Relaxed structures: VSn2PtSe8

A uniaxial stress strained VSn2PtSe8 along [0001]. Positive strain is tensile. The atoms and the rest of the lattice relaxed, so that the only stress is the imposed one.

VSn2PtSe8 (P3m1), spin-polarized, unstable to distortion according to a learned potential, relaxed in r2SCAN+rVV10 (VASP):
{"group": "P3m1", "cell": {"a": 3.739, "c": 23.369}, "sites": [["Pt", "1a", 0, 0, 0.7622], ["Se", "1b", "1/3", "2/3", 0.0463], ["Se", "1b", "1/3", "2/3", 0.3082], ["Se", "1b", "1/3", "2/3", 0.5797], ["Se", "1b", "1/3", "2/3", 0.8173], ["Se", "1c", "2/3", "1/3", 0.1706], ["Se", "1c", "2/3", "1/3", 0.4421], ["Se", "1c", "2/3", "1/3", 0.7065], ["Se", "1c", "2/3", "1/3", 0.9285], ["Sn", "1a", 0, 0, 0.2393], ["Sn", "1a", 0, 0, 0.5107], ["V", "1a", 0, 0, 0.9886]]}

VSn2PtSe8 (P3m1), -1.6% uniaxial strain along [0001], spin-polarized, relaxed in rVV10 (our DFT code):
{"group": "P3m1", "cell": {"a": 3.833, "c": 22.675}, "sites": [["Pt", "1a", 0, 0, 0.758], ["Se", "1b", "1/3", "2/3", 0.0485], ["Se", "1b", "1/3", "2/3", 0.3141], ["Se", "1b", "1/3", "2/3", 0.5843], ["Se", "1b", "1/3", "2/3", 0.8156], ["Se", "1c", "2/3", "1/3", 0.1694], ["Se", "1c", "2/3", "1/3", 0.4393], ["Se", "1c", "2/3", "1/3", 0.7003], ["Se", "1c", "2/3", "1/3", 0.928], ["Sn", "1a", 0, 0, 0.2416], ["Sn", "1a", 0, 0, 0.5115], ["V", "1a", 0, 0, 0.9894]]}

VSn2PtSe8 (P3m1), -1.6% uniaxial strain along [0001], spin-polarized, relaxed in r2SCAN+rVV10 (VASP):
{"group": "P3m1", "cell": {"a": 3.747, "c": 23.011}, "sites": [["Pt", "1a", 0, 0, 0.7613], ["Se", "1b", "1/3", "2/3", 0.0468], ["Se", "1b", "1/3", "2/3", 0.3096], ["Se", "1b", "1/3", "2/3", 0.5811], ["Se", "1b", "1/3", "2/3", 0.817], ["Se", "1c", "2/3", "1/3", 0.1702], ["Se", "1c", "2/3", "1/3", 0.4416], ["Se", "1c", "2/3", "1/3", 0.7051], ["Se", "1c", "2/3", "1/3", 0.9278], ["Sn", "1a", 0, 0, 0.2397], ["Sn", "1a", 0, 0, 0.5112], ["V", "1a", 0, 0, 0.9885]]}

VSn2PtSe8 (P3m1), -0.8% uniaxial strain along [0001], spin-polarized, relaxed in rVV10 (our DFT code):
{"group": "P3m1", "cell": {"a": 3.827, "c": 22.859}, "sites": [["Pt", "1a", 0, 0, 0.7584], ["Se", "1b", "1/3", "2/3", 0.0482], ["Se", "1b", "1/3", "2/3", 0.3135], ["Se", "1b", "1/3", "2/3", 0.5838], ["Se", "1b", "1/3", "2/3", 0.8156], ["Se", "1c", "2/3", "1/3", 0.1696], ["Se", "1c", "2/3", "1/3", 0.4397], ["Se", "1c", "2/3", "1/3", 0.7009], ["Se", "1c", "2/3", "1/3", 0.9282], ["Sn", "1a", 0, 0, 0.2414], ["Sn", "1a", 0, 0, 0.5114], ["V", "1a", 0, 0, 0.9893]]}

VSn2PtSe8 (P3m1), -0.8% uniaxial strain along [0001], spin-polarized, relaxed in r2SCAN+rVV10 (VASP):
{"group": "P3m1", "cell": {"a": 3.743, "c": 23.198}, "sites": [["Pt", "1a", 0, 0, 0.7618], ["Se", "1b", "1/3", "2/3", 0.0465], ["Se", "1b", "1/3", "2/3", 0.3088], ["Se", "1b", "1/3", "2/3", 0.5804], ["Se", "1b", "1/3", "2/3", 0.8172], ["Se", "1c", "2/3", "1/3", 0.1704], ["Se", "1c", "2/3", "1/3", 0.4419], ["Se", "1c", "2/3", "1/3", 0.7059], ["Se", "1c", "2/3", "1/3", 0.9281], ["Sn", "1a", 0, 0, 0.2395], ["Sn", "1a", 0, 0, 0.511], ["V", "1a", 0, 0, 0.9885]]}

VSn2PtSe8 (P3m1), +0.8% uniaxial strain along [0001], spin-polarized, relaxed in rVV10 (our DFT code):
{"group": "P3m1", "cell": {"a": 3.816, "c": 23.228}, "sites": [["Pt", "1a", 0, 0, 0.7591], ["Se", "1b", "1/3", "2/3", 0.0477], ["Se", "1b", "1/3", "2/3", 0.312], ["Se", "1b", "1/3", "2/3", 0.5827], ["Se", "1b", "1/3", "2/3", 0.8158], ["Se", "1c", "2/3", "1/3", 0.1699], ["Se", "1c", "2/3", "1/3", 0.4405], ["Se", "1c", "2/3", "1/3", 0.7022], ["Se", "1c", "2/3", "1/3", 0.9287], ["Sn", "1a", 0, 0, 0.2409], ["Sn", "1a", 0, 0, 0.5113], ["V", "1a", 0, 0, 0.9892]]}

VSn2PtSe8 (P3m1), +0.8% uniaxial strain along [0001], spin-polarized, relaxed in r2SCAN+rVV10 (VASP):
{"group": "P3m1", "cell": {"a": 3.735, "c": 23.572}, "sites": [["Pt", "1a", 0, 0, 0.7627], ["Se", "1b", "1/3", "2/3", 0.0458], ["Se", "1b", "1/3", "2/3", 0.3075], ["Se", "1b", "1/3", "2/3", 0.5792], ["Se", "1b", "1/3", "2/3", 0.8174], ["Se", "1c", "2/3", "1/3", 0.1709], ["Se", "1c", "2/3", "1/3", 0.4425], ["Se", "1c", "2/3", "1/3", 0.7073], ["Se", "1c", "2/3", "1/3", 0.9285], ["Sn", "1a", 0, 0, 0.2391], ["Sn", "1a", 0, 0, 0.5107], ["V", "1a", 0, 0, 0.9883]]}

VSn2PtSe8 (P3m1), +1.6% uniaxial strain along [0001], spin-polarized, relaxed in rVV10 (our DFT code):
{"group": "P3m1", "cell": {"a": 3.812, "c": 23.412}, "sites": [["Pt", "1a", 0, 0, 0.7596], ["Se", "1b", "1/3", "2/3", 0.0473], ["Se", "1b", "1/3", "2/3", 0.3113], ["Se", "1b", "1/3", "2/3", 0.5823], ["Se", "1b", "1/3", "2/3", 0.8159], ["Se", "1c", "2/3", "1/3", 0.17], ["Se", "1c", "2/3", "1/3", 0.4409], ["Se", "1c", "2/3", "1/3", 0.7028], ["Se", "1c", "2/3", "1/3", 0.9289], ["Sn", "1a", 0, 0, 0.2406], ["Sn", "1a", 0, 0, 0.5113], ["V", "1a", 0, 0, 0.9891]]}

VSn2PtSe8 (P3m1), +1.6% uniaxial strain along [0001], spin-polarized, relaxed in r2SCAN+rVV10 (VASP):
{"group": "P3m1", "cell": {"a": 3.734, "c": 23.76}, "sites": [["Pt", "1a", 0, 0, 0.7627], ["Se", "1b", "1/3", "2/3", 0.0453], ["Se", "1b", "1/3", "2/3", 0.3074], ["Se", "1b", "1/3", "2/3", 0.5787], ["Se", "1b", "1/3", "2/3", 0.8171], ["Se", "1c", "2/3", "1/3", 0.1717], ["Se", "1c", "2/3", "1/3", 0.443], ["Se", "1c", "2/3", "1/3", 0.7077], ["Se", "1c", "2/3", "1/3", 0.9284], ["Sn", "1a", 0, 0, 0.2394], ["Sn", "1a", 0, 0, 0.5107], ["V", "1a", 0, 0, 0.988]]}

VSn2PtSe8 (P3m1), +1.6% uniaxial strain along [0001], other dimensions held, spin-polarized, relaxed in rVV10 (our DFT code):
{"group": "P3m1", "cell": {"a": 3.821, "c": 23.412}, "sites": [["Pt", "1a", 0, 0, 0.7596], ["Se", "1b", "1/3", "2/3", 0.047], ["Se", "1b", "1/3", "2/3", 0.3111], ["Se", "1b", "1/3", "2/3", 0.5824], ["Se", "1b", "1/3", "2/3", 0.8158], ["Se", "1c", "2/3", "1/3", 0.17], ["Se", "1c", "2/3", "1/3", 0.4412], ["Se", "1c", "2/3", "1/3", 0.7031], ["Se", "1c", "2/3", "1/3", 0.9289], ["Sn", "1a", 0, 0, 0.2405], ["Sn", "1a", 0, 0, 0.5115], ["V", "1a", 0, 0, 0.989]]}

VSn2PtSe8 (P3m1), +1.6% uniaxial strain along [0001], other dimensions held, spin-polarized, relaxed in r2SCAN+rVV10 (VASP):
{"group": "P3m1", "cell": {"a": 3.739, "c": 23.76}, "sites": [["Pt", "1a", 0, 0, 0.7627], ["Se", "1b", "1/3", "2/3", 0.0451], ["Se", "1b", "1/3", "2/3", 0.3073], ["Se", "1b", "1/3", "2/3", 0.5788], ["Se", "1b", "1/3", "2/3", 0.8169], ["Se", "1c", "2/3", "1/3", 0.1718], ["Se", "1c", "2/3", "1/3", 0.4432], ["Se", "1c", "2/3", "1/3", 0.7077], ["Se", "1c", "2/3", "1/3", 0.9283], ["Sn", "1a", 0, 0, 0.2394], ["Sn", "1a", 0, 0, 0.5108], ["V", "1a", 0, 0, 0.9879]]}
